Crystal record: CuCdAlO3 (P3m1)

This crystal was modelled from CuZnInO3 (P3m1; itself made from Mg2ZnO3 by substitution) by replacing Zn by Cd, then replacing In by Al.

VASP relaxed the cell in r2SCAN, with PBE PAW potentials (O, Al, Cu, Cd), a 520 eV cutoff, Gaussian smearing of 0.1 eV. A copy was also relaxed with PBEsol (VASP) and the machine-learned potential MACE-MPA-0.

Computing times, on virtual CPUs of a shared Intel Xeon server
Method | k-points | One run
r2SCAN (VASP) | 12×12×5 | 5.6 min on 1 CPU
PBEsol (VASP) | 12×12×5 | 66 s on 1 CPU
SCAN (VASP) | 12×12×5 | 7.8 min on 1 CPU
MACE-MPA-0 | n/a | under 1 s on 1 CPU
One run is the wall time to compute the 6-atom cell from scratch, at fixed geometry with those k-points, plus any analysis of its bands, orbitals and charges, which differs between methods.

A machine-learned potential finds that this structure, once disturbed, distorts and gains at least 110 meV per atom.

data_CuCdAlO3
_symmetry_space_group_name_H-M 'P3m1'
_symmetry_Int_Tables_number 156
_cell_length_a 2.952
_cell_length_b 2.952
_cell_length_c 8.405
_cell_angle_alpha 90
_cell_angle_beta 90
_cell_angle_gamma 120
loop_
_atom_site_label
_atom_site_fract_x
_atom_site_fract_y
_atom_site_fract_z
O1 0.3333 0.6667 0.1887
O2 0.6667 0.3333 0.7742
O3 0 0 0.5454
Cu1 0.6667 0.3333 0.332
Cd1 0 0 0.0065
Al1 0.3333 0.6667 0.6532

Al has 6 O at 1.93 to 1.98 Å; Cd has 6 O at 2.29 to 2.59 Å; Cu has 6 O at 2.09 to 2.47 Å.

Property | Method and value
Formation energy (eV/atom) | r2SCAN gives −1.636, PBEsol gives −1.490, MACE-MPA-0 gives −1.533
Volume per atom (Å³) | r2SCAN gives 10.57, PBEsol gives 10.50, MACE-MPA-0 gives 10.93

It has no band gap in r2SCAN.

At 0 K, MACE-MPA-0 finds it unstable, with imaginary vibration at the zone centre (down to 95i cm⁻¹).